Relaxed structures: Ta5Nb3N8

In Ta5Nb3N8, every Nb atom was replaced by V, Zr, Mo or Hf. Each began in the structure of Ta5Nb3N8, and the atoms and the lattice relaxed within its symmetry.

Ta5Nb3N8 (Amm2), relaxed in TM (VASP):
{"group": "Amm2", "cell": {"a": 5.59, "b": 5.92, "c": 10.254}, "sites": [["N", "4c", 0.2493, 0, 0.0011], ["N", "4c", 0.2508, 0, 0.5], ["N", "8f", 0.2493, 0.2482, 0.2494], ["Nb", "2a", 0, 0, 0.6667], ["Nb", "2b", 0.5, 0, 0.3328], ["Nb", "2b", 0.5, 0, 0.8328], ["Ta", "2a", 0, 0, 0.1673], ["Ta", "4d", 0, 0.2492, 0.4162], ["Ta", "4e", 0.5, 0.2498, 0.5841]]}

Ta5Nb3N8 (Amm2), relaxed in r2SCAN+SOC (our DFT code):
{"group": "Amm2", "cell": {"a": 5.609, "b": 5.912, "c": 10.24}, "sites": [["N", "4c", 0.2491, 0, 0], ["N", "4c", 0.2509, 0, 0.5014], ["N", "8f", 0.2509, 0.2478, 0.7493], ["Nb", "2a", 0, 0, 0.3327], ["Nb", "2a", 0, 0, 0.8327], ["Nb", "2b", 0.5, 0, 0.1666], ["Ta", "2b", 0.5, 0, 0.6674], ["Ta", "4d", 0, 0.2498, 0.0841], ["Ta", "4e", 0.5, 0.2491, 0.9162]]}

Ta5Nb3N8 (Amm2), relaxed in WC (SIESTA):
{"group": "Amm2", "cell": {"a": 5.569, "b": 5.915, "c": 10.246}, "sites": [["N", "4c", 0.2491, 0, 0.0012], ["N", "4c", 0.2506, 0, 0.5], ["N", "8f", 0.2491, 0.2482, 0.2494], ["Nb", "2a", 0, 0, 0.6667], ["Nb", "2b", 0.5, 0, 0.3328], ["Nb", "2b", 0.5, 0, 0.8327], ["Ta", "2a", 0, 0, 0.1673], ["Ta", "4d", 0, 0.2492, 0.4162], ["Ta", "4e", 0.5, 0.2498, 0.584]]}

Ta5V3N8 (Amm2), relaxed in PBEsol (our DFT code):
{"group": "Amm2", "cell": {"a": 5.396, "b": 5.782, "c": 9.983}, "sites": [["N", "4c", 0.2462, 0, 0.4979], ["N", "4c", 0.2487, 0, 0.9999], ["N", "8f", 0.2464, 0.2462, 0.2512], ["Ta", "2b", 0.5, 0, 0.669], ["Ta", "4d", 0, 0.2485, 0.0853], ["Ta", "4e", 0.5, 0.2487, 0.9152], ["V", "2a", 0, 0, 0.331], ["V", "2a", 0, 0, 0.8312], ["V", "2b", 0.5, 0, 0.1673]]}

Ta5V3N8 (Amm2), relaxed in r2SCAN+SOC (our DFT code):
{"group": "Amm2", "cell": {"a": 5.451, "b": 5.794, "c": 10.011}, "sites": [["N", "4c", 0.2465, 0, 0.4987], ["N", "4c", 0.2484, 0, 0.9999], ["N", "8f", 0.2465, 0.2475, 0.251], ["Ta", "2b", 0.5, 0, 0.6691], ["Ta", "4d", 0, 0.2484, 0.0858], ["Ta", "4e", 0.5, 0.2484, 0.9149], ["V", "2a", 0, 0, 0.3307], ["V", "2a", 0, 0, 0.8308], ["V", "2b", 0.5, 0, 0.167]]}

Ta5V3N8 (Amm2), relaxed in HSE06 (our DFT code):
{"group": "Amm2", "cell": {"a": 5.432, "b": 5.769, "c": 9.97}, "sites": [["N", "4c", 0.2467, 0, 0.499], ["N", "4c", 0.2484, 0, 0.9999], ["N", "8f", 0.2459, 0.248, 0.251], ["Ta", "2b", 0.5, 0, 0.6692], ["Ta", "4d", 0, 0.2482, 0.0858], ["Ta", "4e", 0.5, 0.2483, 0.9149], ["V", "2a", 0, 0, 0.3309], ["V", "2a", 0, 0, 0.8303], ["V", "2b", 0.5, 0, 0.1664]]}

Zr3Ta5N8 (Amm2), relaxed in PBEsol (our DFT code):
{"group": "Amm2", "cell": {"a": 5.503, "b": 6.04, "c": 10.469}, "sites": [["N", "4c", 0.2458, 0, 0.0035], ["N", "4c", 0.2496, 0, 0.4999], ["N", "8f", 0.2458, 0.2448, 0.2483], ["Ta", "2a", 0, 0, 0.1666], ["Ta", "4d", 0, 0.2494, 0.4165], ["Ta", "4e", 0.5, 0.25, 0.0839], ["Zr", "2a", 0, 0, 0.6662], ["Zr", "2b", 0.5, 0, 0.3331], ["Zr", "2b", 0.5, 0, 0.8333]]}

Zr3Ta5N8 (Amm2), relaxed in r2SCAN+SOC (our DFT code):
{"group": "Amm2", "cell": {"a": 5.556, "b": 6.064, "c": 10.512}, "sites": [["N", "4c", 0.2507, 0, 0.9999], ["N", "4c", 0.2545, 0, 0.5036], ["N", "8f", 0.2544, 0.2446, 0.7483], ["Ta", "2b", 0.5, 0, 0.6664], ["Ta", "4d", 0, 0.2498, 0.5838], ["Ta", "4e", 0.5, 0.2495, 0.9167], ["Zr", "2a", 0, 0, 0.3333], ["Zr", "2a", 0, 0, 0.8332], ["Zr", "2b", 0.5, 0, 0.1661]]}

Zr3Ta5N8 (Amm2), relaxed in HSE06 (our DFT code):
{"group": "Amm2", "cell": {"a": 5.521, "b": 6.049, "c": 10.481}, "sites": [["N", "4c", 0.2506, 0, 0.9999], ["N", "4c", 0.2543, 0, 0.5034], ["N", "8f", 0.2541, 0.2449, 0.7484], ["Ta", "2b", 0.5, 0, 0.6664], ["Ta", "4d", 0, 0.2498, 0.5837], ["Ta", "4e", 0.5, 0.2495, 0.9169], ["Zr", "2a", 0, 0, 0.3331], ["Zr", "2a", 0, 0, 0.833], ["Zr", "2b", 0.5, 0, 0.1662]]}

Ta5Mo3N8 (Amm2), relaxed in PBEsol (our DFT code):
{"group": "Amm2", "cell": {"a": 5.497, "b": 5.868, "c": 10.139}, "sites": [["Mo", "2a", 0, 0, 0.3325], ["Mo", "2a", 0, 0, 0.8327], ["Mo", "2b", 0.5, 0, 0.1669], ["N", "4c", 0.2491, 0, 0.0002], ["N", "4c", 0.2491, 0, 0.4997], ["N", "8f", 0.25, 0.2496, 0.2497], ["Ta", "2b", 0.5, 0, 0.6681], ["Ta", "4d", 0, 0.2499, 0.0843], ["Ta", "4e", 0.5, 0.2483, 0.9162]]}

Ta5Mo3N8 (Amm2), relaxed in r2SCAN+SOC (our DFT code):
{"group": "Amm2", "cell": {"a": 5.573, "b": 5.878, "c": 10.146}, "sites": [["Mo", "2a", 0, 0, 0.6669], ["Mo", "2b", 0.5, 0, 0.3328], ["Mo", "2b", 0.5, 0, 0.8323], ["N", "4c", 0.2507, 0, 0.0001], ["N", "4c", 0.2512, 0, 0.5002], ["N", "8f", 0.2493, 0.25, 0.7494], ["Ta", "2a", 0, 0, 0.1684], ["Ta", "4d", 0, 0.2479, 0.4162], ["Ta", "4e", 0.5, 0.25, 0.0845]]}

Ta5Mo3N8 (Amm2), relaxed in HSE06 (our DFT code):
{"group": "Amm2", "cell": {"a": 5.544, "b": 5.853, "c": 10.102}, "sites": [["Mo", "2a", 0, 0, 0.6667], ["Mo", "2b", 0.5, 0, 0.3332], ["Mo", "2b", 0.5, 0, 0.8324], ["N", "4c", 0.2509, 0, 0.5002], ["N", "4c", 0.2509, 0, 0], ["N", "8f", 0.2488, 0.2492, 0.7493], ["Ta", "2a", 0, 0, 0.1686], ["Ta", "4d", 0, 0.2478, 0.4161], ["Ta", "4e", 0.5, 0.2499, 0.5846]]}

Hf3Ta5N8 (Amm2), relaxed in PBEsol (our DFT code):
{"group": "Amm2", "cell": {"a": 5.498, "b": 6.013, "c": 10.415}, "sites": [["Hf", "2a", 0, 0, 0.3331], ["Hf", "2a", 0, 0, 0.8332], ["Hf", "2b", 0.5, 0, 0.1663], ["N", "4c", 0.2507, 0, 0], ["N", "4c", 0.2531, 0, 0.5023], ["N", "8f", 0.253, 0.2465, 0.749], ["Ta", "2b", 0.5, 0, 0.6662], ["Ta", "4d", 0, 0.2499, 0.5834], ["Ta", "4e", 0.5, 0.2499, 0.9169]]}

Hf3Ta5N8 (Amm2), relaxed in TM (VASP):
{"group": "Amm2", "cell": {"a": 5.529, "b": 6.031, "c": 10.446}, "sites": [["Hf", "2a", 0, 0, 0.6663], ["Hf", "2b", 0.5, 0, 0.3332], ["Hf", "2b", 0.5, 0, 0.8331], ["N", "4c", 0.2473, 0, 0.0018], ["N", "4c", 0.2493, 0, 0.4999], ["N", "8f", 0.2474, 0.2472, 0.2493], ["Ta", "2a", 0, 0, 0.1661], ["Ta", "4d", 0, 0.25, 0.917], ["Ta", "4e", 0.5, 0.25, 0.0833]]}

Hf3Ta5N8 (Amm2), relaxed in r2SCAN+SOC (our DFT code):
{"group": "Amm2", "cell": {"a": 5.545, "b": 6.032, "c": 10.449}, "sites": [["Hf", "2a", 0, 0, 0.6663], ["Hf", "2b", 0.5, 0, 0.3332], ["Hf", "2b", 0.5, 0, 0.8331], ["N", "4c", 0.2469, 0, 0.0022], ["N", "4c", 0.249, 0, 0.4999], ["N", "8f", 0.247, 0.2466, 0.2491], ["Ta", "2a", 0, 0, 0.166], ["Ta", "4d", 0, 0.25, 0.9171], ["Ta", "4e", 0.5, 0.2498, 0.0832]]}

Hf3Ta5N8 (Amm2), relaxed in HSE06 (our DFT code):
{"group": "Amm2", "cell": {"a": 5.519, "b": 6.027, "c": 10.439}, "sites": [["Hf", "2a", 0, 0, 0.3329], ["Hf", "2a", 0, 0, 0.8331], ["Hf", "2b", 0.5, 0, 0.1663], ["N", "4c", 0.2508, 0, 0], ["N", "4c", 0.2534, 0, 0.5023], ["N", "8f", 0.2531, 0.2464, 0.7491], ["Ta", "2b", 0.5, 0, 0.6659], ["Ta", "4d", 0, 0.2497, 0.5832], ["Ta", "4e", 0.5, 0.2499, 0.4174]]}

Hf3Ta5N8 (Amm2), relaxed in WC (SIESTA):
{"group": "Amm2", "cell": {"a": 5.52, "b": 6.025, "c": 10.438}, "sites": [["Hf", "2a", 0, 0, 0.6663], ["Hf", "2b", 0.5, 0, 0.3333], ["Hf", "2b", 0.5, 0, 0.8332], ["N", "4c", 0.247, 0, 0.0021], ["N", "4c", 0.2492, 0, 0.4999], ["N", "8f", 0.2471, 0.2468, 0.2491], ["Ta", "2a", 0, 0, 0.1662], ["Ta", "4d", 0, 0.25, 0.4168], ["Ta", "4e", 0.5, 0.25, 0.0834]]}

Zr3Ta5N8 (Amm2), held on the lattice of Ta5Nb3N8, relaxed in r2SCAN (our DFT code):
{"group": "Amm2", "cell": {"a": 5.611, "b": 5.913, "c": 10.242}, "sites": [["N", "4c", 0.25, 0, 0.9999], ["N", "4c", 0.2546, 0, 0.5031], ["N", "8f", 0.2546, 0.2451, 0.7485], ["Ta", "2b", 0.5, 0, 0.6666], ["Ta", "4d", 0, 0.2498, 0.0839], ["Ta", "4e", 0.5, 0.2497, 0.9164], ["Zr", "2a", 0, 0, 0.3333], ["Zr", "2a", 0, 0, 0.8332], ["Zr", "2b", 0.5, 0, 0.1663]]}

Zr3Ta5N8 (Amm2), held on the lattice of Ta5Nb3N8, relaxed in PBEsol (our DFT code):
{"group": "Amm2", "cell": {"a": 5.539, "b": 5.9, "c": 10.218}, "sites": [["N", "4c", 0.2458, 0, 0.0031], ["N", "4c", 0.25, 0, 0.4999], ["N", "8f", 0.2457, 0.2453, 0.2485], ["Ta", "2a", 0, 0, 0.1667], ["Ta", "4d", 0, 0.2495, 0.4163], ["Ta", "4e", 0.5, 0.2497, 0.584], ["Zr", "2a", 0, 0, 0.6663], ["Zr", "2b", 0.5, 0, 0.3332], ["Zr", "2b", 0.5, 0, 0.8333]]}

Zr3Ta5N8 (Amm2), held on the lattice of Ta5Nb3N8, relaxed in r2SCAN+SOC (our DFT code):
{"group": "Amm2", "cell": {"a": 5.609, "b": 5.912, "c": 10.24}, "sites": [["N", "4c", 0.2501, 0, 0.9999], ["N", "4c", 0.2546, 0, 0.5032], ["N", "8f", 0.2545, 0.2451, 0.7485], ["Ta", "2b", 0.5, 0, 0.6666], ["Ta", "4d", 0, 0.2497, 0.0839], ["Ta", "4e", 0.5, 0.2496, 0.9164], ["Zr", "2a", 0, 0, 0.3333], ["Zr", "2a", 0, 0, 0.8332], ["Zr", "2b", 0.5, 0, 0.1663]]}

Zr3Ta5N8 (Amm2), held on the lattice of Ta5Nb3N8, relaxed in HSE06 (our DFT code):
{"group": "Amm2", "cell": {"a": 5.582, "b": 5.889, "c": 10.201}, "sites": [["N", "4c", 0.2499, 0, 0.9999], ["N", "4c", 0.2543, 0, 0.5029], ["N", "8f", 0.2543, 0.2455, 0.7486], ["Ta", "2b", 0.5, 0, 0.6666], ["Ta", "4d", 0, 0.2498, 0.0838], ["Ta", "4e", 0.5, 0.2497, 0.9166], ["Zr", "2a", 0, 0, 0.3332], ["Zr", "2a", 0, 0, 0.8331], ["Zr", "2b", 0.5, 0, 0.1663]]}
